Relaxed structures: SiGe

A uniaxial stress strained SiGe along [100]. Positive strain is tensile. Indices refer to the conventional cell of the ordered crystal (Imm2). On the cubic axes of the simpler crystal in which Si and Ge aren't told apart, [100] is of the type <110>. The atoms and the rest of the lattice relaxed, so that the only stress is the imposed one.

SiGe (Imm2), -1.6% uniaxial strain along [100], relaxed in PBEsol (VASP):
{"group": "Imm2", "cell": {"a": 3.859, "b": 3.926, "c": 27.787}, "sites": [["Ge", "2a", 0, 0, 0.1006], ["Ge", "2a", 0, 0, 0.5006], ["Ge", "2a", 0, 0, 0.7005], ["Ge", "2a", 0, 0, 0.9009], ["Ge", "2b", 0, 0.5, 0.3481], ["Si", "2a", 0, 0, 0.2986], ["Si", "2b", 0, 0.5, 0.1501], ["Si", "2b", 0, 0.5, 0.5502], ["Si", "2b", 0, 0.5, 0.7503], ["Si", "2b", 0, 0.5, 0.9501]]}

SiGe (Imm2), -0.8% uniaxial strain along [100], relaxed in PBEsol (VASP):
{"group": "Imm2", "cell": {"a": 3.891, "b": 3.925, "c": 27.706}, "sites": [["Ge", "2a", 0, 0, 0.3482], ["Ge", "2b", 0, 0.5, 0.1005], ["Ge", "2b", 0, 0.5, 0.5005], ["Ge", "2b", 0, 0.5, 0.7004], ["Ge", "2b", 0, 0.5, 0.9008], ["Si", "2a", 0, 0, 0.1502], ["Si", "2a", 0, 0, 0.5503], ["Si", "2a", 0, 0, 0.7504], ["Si", "2a", 0, 0, 0.9503], ["Si", "2b", 0, 0.5, 0.2985]]}

SiGe (Imm2), +0.8% uniaxial strain along [100], relaxed in PBEsol (VASP):
{"group": "Imm2", "cell": {"a": 3.923, "b": 3.953, "c": 27.542}, "sites": [["Ge", "2a", 0, 0, 0.1516], ["Ge", "2b", 0, 0.5, 0.0994], ["Ge", "2b", 0, 0.5, 0.2998], ["Ge", "2b", 0, 0.5, 0.4997], ["Ge", "2b", 0, 0.5, 0.8997], ["Si", "2a", 0, 0, 0.3496], ["Si", "2a", 0, 0, 0.5495], ["Si", "2a", 0, 0, 0.7494], ["Si", "2a", 0, 0, 0.9495], ["Si", "2b", 0, 0.5, 0.7017]]}

SiGe (Imm2), +1.6% uniaxial strain along [100], relaxed in PBEsol (VASP):
{"group": "Imm2", "cell": {"a": 3.922, "b": 3.985, "c": 27.457}, "sites": [["Ge", "2a", 0, 0, 0.1515], ["Ge", "2b", 0, 0.5, 0.0995], ["Ge", "2b", 0, 0.5, 0.2999], ["Ge", "2b", 0, 0.5, 0.4998], ["Ge", "2b", 0, 0.5, 0.8998], ["Si", "2a", 0, 0, 0.3494], ["Si", "2a", 0, 0, 0.5494], ["Si", "2a", 0, 0, 0.7493], ["Si", "2a", 0, 0, 0.9494], ["Si", "2b", 0, 0.5, 0.7018]]}

SiGe (Imm2), +1.6% uniaxial strain along [100], other dimensions held, relaxed in PBEsol (VASP):
{"group": "Imm2", "cell": {"a": 3.924, "b": 3.985, "c": 27.625}, "sites": [["Ge", "2a", 0, 0, 0.0995], ["Ge", "2a", 0, 0, 0.2999], ["Ge", "2a", 0, 0, 0.4998], ["Ge", "2a", 0, 0, 0.8998], ["Ge", "2b", 0, 0.5, 0.1515], ["Si", "2a", 0, 0, 0.7018], ["Si", "2b", 0, 0.5, 0.3495], ["Si", "2b", 0, 0.5, 0.5494], ["Si", "2b", 0, 0.5, 0.7493], ["Si", "2b", 0, 0.5, 0.9494]]}
